Relaxed structures: IrCu3

One point defect at a time was put into IrCu3: Ir vacancy; C interstitial. The perfect cell has 24 atoms. Its lattice was held, and the atoms relaxed.

IrCu3 (P63/mmc), relaxed in r2SCAN+SOC:
{"group": "P6_3/mmc", "cell": {"a": 5.188, "c": 4.209}, "sites": [["Cu", "6h", 0.1653, 0.3305, 0.75], ["Ir", "2c", "1/3", "2/3", 0.25]]}

A neutral Ir vacancy in IrCu3 (P63/mmc), 24-atom cell, relaxed in r2SCAN:
{"group": "R32", "cell": {"a": 8.987, "c": 12.612}, "sites": [["Cu", "9d", 0, 0.4984, 0], ["Cu", "9e", 0, 0.1692, 0.5], ["Cu", "18f", 0.0004, 0.1677, 0.8348], ["Cu", "18f", 0.0062, 0.5023, 0.6663], ["Ir", "6c", 0, 0, 0.3315], ["Ir", "9e", 0, 0.6647, 0.5]]}

A neutral Ir vacancy in IrCu3 (P63/mmc), 24-atom cell, relaxed in PBEsol:
{"group": "R32", "cell": {"a": 8.953, "c": 12.558}, "sites": [["Cu", "9d", 0, 0.4982, 0], ["Cu", "9e", 0, 0.1694, 0.5], ["Cu", "18f", 0.0005, 0.1673, 0.8351], ["Cu", "18f", 0.0062, 0.5026, 0.6663], ["Ir", "6c", 0, 0, 0.3315], ["Ir", "9e", 0, 0.665, 0.5]]}

A neutral Ir vacancy in IrCu3 (P63/mmc), 24-atom cell, relaxed in r2SCAN+SOC:
{"group": "R32", "cell": {"a": 8.986, "c": 12.626}, "sites": [["Cu", "9d", 0, 0.1689, 0], ["Cu", "9e", 0, 0.4986, 0.5], ["Cu", "18f", 0.0003, 0.1678, 0.3349], ["Cu", "18f", 0.0061, 0.5023, 0.1664], ["Ir", "6c", 0, 0, 0.1688], ["Ir", "9d", 0, 0.6647, 0]]}

A neutral C interstitial in IrCu3 (P63/mmc), 24-atom cell, relaxed in r2SCAN:
{"group": "P-1", "cell": {"a": 6.678, "b": 6.678, "c": 6.678, "alpha": 84.58, "beta": 84.58, "gamma": 84.58}, "sites": [["C", "1b", 0, 0, 0.5], ["Cu", "2i", 0.0831, 0.9126, 0.7743], ["Cu", "2i", 0.0853, 0.2522, 0.9152], ["Cu", "2i", 0.0866, 0.4134, 0.2424], ["Cu", "2i", 0.2538, 0.9154, 0.0849], ["Cu", "2i", 0.2564, 0.4175, 0.5829], ["Cu", "2i", 0.2685, 0.0921, 0.4066], ["Cu", "2i", 0.415, 0.5805, 0.2523], ["Cu", "2i", 0.4174, 0.7463, 0.5841], ["Cu", "2i", 0.4176, 0.2508, 0.0819], ["Ir", "2i", 0.0801, 0.742, 0.4192], ["Ir", "2i", 0.2515, 0.5818, 0.9178], ["Ir", "2i", 0.4155, 0.0847, 0.7521]]}

A neutral C interstitial in IrCu3 (P63/mmc), 24-atom cell, relaxed in PBEsol:
{"group": "P-1", "cell": {"a": 6.652, "b": 6.652, "c": 6.652, "alpha": 84.6, "beta": 84.6, "gamma": 84.6}, "sites": [["C", "1b", 0, 0, 0.5], ["Cu", "2i", 0.0832, 0.9126, 0.7726], ["Cu", "2i", 0.0854, 0.2519, 0.9153], ["Cu", "2i", 0.0862, 0.4127, 0.2426], ["Cu", "2i", 0.2536, 0.9156, 0.0846], ["Cu", "2i", 0.2563, 0.4173, 0.583], ["Cu", "2i", 0.2674, 0.0915, 0.4069], ["Cu", "2i", 0.4155, 0.5802, 0.252], ["Cu", "2i", 0.4171, 0.7469, 0.5842], ["Cu", "2i", 0.4177, 0.2505, 0.0821], ["Ir", "2i", 0.081, 0.7409, 0.4181], ["Ir", "2i", 0.2514, 0.5819, 0.9182], ["Ir", "2i", 0.4156, 0.0849, 0.7518]]}

A neutral C interstitial in IrCu3 (P63/mmc), 24-atom cell, relaxed in r2SCAN+SOC:
{"group": "P-1", "cell": {"a": 6.68, "b": 6.68, "c": 6.68, "alpha": 84.53, "beta": 84.53, "gamma": 84.53}, "sites": [["C", "1c", 0, 0.5, 0], ["Cu", "2i", 0.0847, 0.9153, 0.7461], ["Cu", "2i", 0.0877, 0.226, 0.9167], ["Cu", "2i", 0.0923, 0.4066, 0.2683], ["Cu", "2i", 0.2507, 0.0818, 0.4178], ["Cu", "2i", 0.2522, 0.9152, 0.0853], ["Cu", "2i", 0.2537, 0.4157, 0.5827], ["Cu", "2i", 0.4133, 0.2428, 0.0862], ["Cu", "2i", 0.4176, 0.5831, 0.2558], ["Cu", "2i", 0.4193, 0.7476, 0.5847], ["Ir", "2i", 0.0846, 0.7519, 0.4155], ["Ir", "2i", 0.2581, 0.5816, 0.9195], ["Ir", "2i", 0.4184, 0.0818, 0.7483]]}
